Relaxed structures: GeSi2O6

In GeSi2O6, every Ge atom was replaced by Sn or Hf. Each began in the structure of GeSi2O6, and the atoms and the lattice relaxed within its symmetry.

SnSi2O6 (C2), relaxed in PBE (VASP):
{"group": "C2", "cell": {"a": 9.363, "b": 4.964, "c": 5.766, "beta": 90.74}, "sites": [["O", "4c", 0.0759, 0.6882, 0.7541], ["O", "4c", 0.1467, 0.2296, 0.138], ["O", "4c", 0.2268, 0.0823, 0.5683], ["Si", "4c", 0.2328, 0.7691, 0.6564], ["Sn", "2a", 0, 0.4614, 0]]}

HfSi2O6 (C2), relaxed in PBE (VASP):
{"group": "C2", "cell": {"a": 9.901, "b": 5.012, "c": 5.879, "beta": 91.82}, "sites": [["Hf", "2a", 0, 0.5421, 0], ["O", "4c", 0.1105, 0.3201, 0.2018], ["O", "4c", 0.1226, 0.7509, 0.8176], ["O", "4c", 0.2297, 0.9246, 0.4314], ["Si", "4c", 0.247, 0.2334, 0.3446]]}

SnSi2O6 (C2), held on the lattice of GeSi2O6, relaxed in PBE (VASP):
{"group": "C2", "cell": {"a": 8.81, "b": 5.004, "c": 5.576, "beta": 90.65}, "sites": [["O", "4c", 0.0545, 0.6889, 0.7363], ["O", "4c", 0.1601, 0.2215, 0.1218], ["O", "4c", 0.2214, 0.0886, 0.5738], ["Si", "4c", 0.2237, 0.7738, 0.6522], ["Sn", "2a", 0, 0.4542, 0]]}
